Relaxed structures: ScAu2Zn

In ScAu2Zn, one Sc atom in 8 was replaced by Y or Ta. All runs used one cell of 32 atoms, in which the atoms and the lattice relaxed.

ScAu2Zn (Fm-3m), relaxed in SG4 (VASP):
{"group": "Fm-3m", "cell": {"a": 6.474}, "sites": [["Au", "8c", 0.25, 0.25, 0.25], ["Sc", "4a", 0, 0, 0], ["Zn", "4b", 0, 0, 0.5]]}

ScAu2Zn (Fm-3m), relaxed in LDA+SOC (our DFT code):
{"group": "Fm-3m", "cell": {"a": 6.394}, "sites": [["Au", "8c", 0.25, 0.25, 0.25], ["Sc", "4a", 0, 0, 0], ["Zn", "4b", 0, 0, 0.5]]}

Y substituting for Sc in ScAu2Zn (Fm-3m), 1 in 8, relaxed in r2SCAN (our DFT code):
{"group": "Fm-3m", "cell": {"a": 13.12}, "sites": [["Au", "32f", 0.1244, 0.1244, 0.3756], ["Au", "32f", 0.1295, 0.1295, 0.1295], ["Sc", "4b", 0, 0, 0.5], ["Sc", "24d", 0, 0.25, 0.25], ["Y", "4a", 0, 0, 0], ["Zn", "8c", 0.25, 0.25, 0.25], ["Zn", "24e", 0, 0, 0.2509]]}

Y substituting for Sc in ScAu2Zn (Fm-3m), 1 in 8, relaxed in PBEsol (VASP):
{"group": "Fm-3m", "cell": {"a": 13.015}, "sites": [["Au", "32f", 0.1245, 0.1245, 0.3755], ["Au", "32f", 0.1291, 0.1291, 0.1291], ["Sc", "4b", 0, 0, 0.5], ["Sc", "24d", 0, 0.25, 0.25], ["Y", "4a", 0, 0, 0], ["Zn", "8c", 0.25, 0.25, 0.25], ["Zn", "24e", 0, 0, 0.2505]]}

Y substituting for Sc in ScAu2Zn (Fm-3m), 1 in 8, relaxed in SG4 (VASP):
{"group": "Fm-3m", "cell": {"a": 13.01}, "sites": [["Au", "32f", 0.1246, 0.1246, 0.3754], ["Au", "32f", 0.129, 0.129, 0.129], ["Sc", "4b", 0, 0, 0.5], ["Sc", "24d", 0, 0.25, 0.25], ["Y", "4a", 0, 0, 0], ["Zn", "8c", 0.25, 0.25, 0.25], ["Zn", "24e", 0, 0, 0.2505]]}

Y substituting for Sc in ScAu2Zn (Fm-3m), 1 in 8, relaxed in LDA+SOC (our DFT code):
{"group": "Fm-3m", "cell": {"a": 12.851}, "sites": [["Au", "32f", 0.1246, 0.1246, 0.3754], ["Au", "32f", 0.1293, 0.1293, 0.1293], ["Sc", "4b", 0, 0, 0.5], ["Sc", "24d", 0, 0.25, 0.25], ["Y", "4a", 0, 0, 0], ["Zn", "8c", 0.25, 0.25, 0.25], ["Zn", "24e", 0, 0, 0.2504]]}

Y substituting for Sc in ScAu2Zn (Fm-3m), 1 in 8, relaxed in HSE06 (our DFT code):
{"group": "Fm-3m", "cell": {"a": 13.174}, "sites": [["Au", "32f", 0.1246, 0.1246, 0.3754], ["Au", "32f", 0.1293, 0.1293, 0.1293], ["Sc", "4b", 0, 0, 0.5], ["Sc", "24d", 0, 0.25, 0.25], ["Y", "4a", 0, 0, 0], ["Zn", "8c", 0.25, 0.25, 0.25], ["Zn", "24e", 0, 0, 0.251]]}

Ta substituting for Sc in ScAu2Zn (Fm-3m), 1 in 8, relaxed in r2SCAN (our DFT code):
{"group": "Fm-3m", "cell": {"a": 13.031}, "sites": [["Au", "32f", 0.1225, 0.1225, 0.1225], ["Au", "32f", 0.1249, 0.1249, 0.3751], ["Sc", "4b", 0, 0, 0.5], ["Sc", "24d", 0, 0.25, 0.25], ["Ta", "4a", 0, 0, 0], ["Zn", "8c", 0.25, 0.25, 0.25], ["Zn", "24e", 0, 0, 0.251]]}

Ta substituting for Sc in ScAu2Zn (Fm-3m), 1 in 8, relaxed in PBEsol (VASP):
{"group": "Fm-3m", "cell": {"a": 12.935}, "sites": [["Au", "32f", 0.1229, 0.1229, 0.1229], ["Au", "32f", 0.1248, 0.1248, 0.3752], ["Sc", "4b", 0, 0, 0.5], ["Sc", "24d", 0, 0.25, 0.25], ["Ta", "4a", 0, 0, 0], ["Zn", "8c", 0.25, 0.25, 0.25], ["Zn", "24e", 0, 0, 0.2506]]}

Ta substituting for Sc in ScAu2Zn (Fm-3m), 1 in 8, relaxed in SG4 (VASP):
{"group": "Fm-3m", "cell": {"a": 12.931}, "sites": [["Au", "32f", 0.1228, 0.1228, 0.1228], ["Au", "32f", 0.1248, 0.1248, 0.3752], ["Sc", "4b", 0, 0, 0.5], ["Sc", "24d", 0, 0.25, 0.25], ["Ta", "4a", 0, 0, 0], ["Zn", "8c", 0.25, 0.25, 0.25], ["Zn", "24e", 0, 0, 0.2506]]}

Ta substituting for Sc in ScAu2Zn (Fm-3m), 1 in 8, relaxed in LDA+SOC (our DFT code):
{"group": "Fm-3m", "cell": {"a": 12.776}, "sites": [["Au", "32f", 0.1231, 0.1231, 0.1231], ["Au", "32f", 0.1248, 0.1248, 0.3752], ["Sc", "4b", 0, 0, 0.5], ["Sc", "24d", 0, 0.25, 0.25], ["Ta", "4a", 0, 0, 0], ["Zn", "8c", 0.25, 0.25, 0.25], ["Zn", "24e", 0, 0, 0.251]]}

Ta substituting for Sc in ScAu2Zn (Fm-3m), 1 in 8, relaxed in HSE06 (our DFT code):
{"group": "Fm-3m", "cell": {"a": 13.08}, "sites": [["Au", "32f", 0.1223, 0.1223, 0.1223], ["Au", "32f", 0.1246, 0.1246, 0.3754], ["Sc", "4b", 0, 0, 0.5], ["Sc", "24d", 0, 0.25, 0.25], ["Ta", "4a", 0, 0, 0], ["Zn", "8c", 0.25, 0.25, 0.25], ["Zn", "24e", 0, 0, 0.2504]]}
